Relaxed structures: Ti2TaRu3

In Ti2TaRu3, every Ti atom was replaced by Al or Nb. Each began in the structure of Ti2TaRu3, and the atoms and the lattice relaxed within its symmetry.

Ti2TaRu3 (P4/mmm), relaxed in PBE (VASP):
{"group": "P4/mmm", "cell": {"a": 3.104, "c": 9.372}, "sites": [["Ru", "1d", 0.5, 0.5, 0.5], ["Ru", "2h", 0.5, 0.5, 0.1731], ["Ta", "1a", 0, 0, 0], ["Ti", "2g", 0, 0, 0.3378]]}
